Relaxed structures: PbSnS2

In PbSnS2, one S atom in 14 was replaced by P, As or Se. All runs used one cell of 28 atoms, in which the atoms and the lattice relaxed.

P substituting for S in PbSnS2 (R-3m), 1 in 14, relaxed in PBEsol (VASP):
{"group": "R3", "cell": {"a": 10.861, "c": 20.196}, "sites": [["P", "3a", 0, 0, 0.7467], ["Pb", "3a", 0, 0, 0.4993], ["Pb", "9b", 0.0476, 0.2387, 0.167], ["Pb", "9b", 0.1476, 0.7138, 0.4985], ["S", "3a", 0, 0, 0.2528], ["S", "9b", 0.0452, 0.2371, 0.4132], ["S", "9b", 0.0528, 0.2376, 0.9186], ["S", "9b", 0.1415, 0.7118, 0.7479], ["S", "9b", 0.1487, 0.7182, 0.2541], ["Sn", "3a", 0, 0, 0.9995], ["Sn", "9b", 0.0449, 0.2289, 0.6684], ["Sn", "9b", 0.1427, 0.7164, 0.9996]]}

As substituting for S in PbSnS2 (R-3m), 1 in 14, relaxed in PBEsol (VASP):
{"group": "R3", "cell": {"a": 10.883, "c": 20.247}, "sites": [["As", "3a", 0, 0, 0.2526], ["Pb", "3a", 0, 0, 0.5004], ["Pb", "9b", 0.0479, 0.8113, 0.1668], ["Pb", "9b", 0.1424, 0.4289, 0.5001], ["S", "3a", 0, 0, 0.7472], ["S", "9b", 0.0441, 0.8078, 0.9188], ["S", "9b", 0.0539, 0.8174, 0.4127], ["S", "9b", 0.1409, 0.4301, 0.2537], ["S", "9b", 0.1495, 0.4286, 0.748], ["Sn", "3a", 0, 0, 0.0003], ["Sn", "9b", 0.0491, 0.8096, 0.6668], ["Sn", "9b", 0.1456, 0.4334, 0.9996]]}

Se substituting for S in PbSnS2 (R-3m), 1 in 14, relaxed in PBEsol (VASP) (doubtful):
{"group": "R3", "cell": {"a": 10.883, "c": 20.273}, "sites": [["Pb", "3a", 0, 0, 0.5023], ["Pb", "9b", 0.0466, 0.237, 0.1681], ["Pb", "9b", 0.1398, 0.7159, 0.5028], ["S", "3a", 0, 0, 0.2515], ["S", "9b", 0.0462, 0.2373, 0.412], ["S", "9b", 0.0498, 0.2382, 0.9174], ["S", "9b", 0.1426, 0.7131, 0.7453], ["S", "9b", 0.1462, 0.7178, 0.2521], ["Se", "3a", 0, 0, 0.7464], ["Sn", "3a", 0, 0, 0.0015], ["Sn", "9b", 0.0486, 0.244, 0.6669], ["Sn", "9b", 0.1423, 0.7127, 0.0017]]}
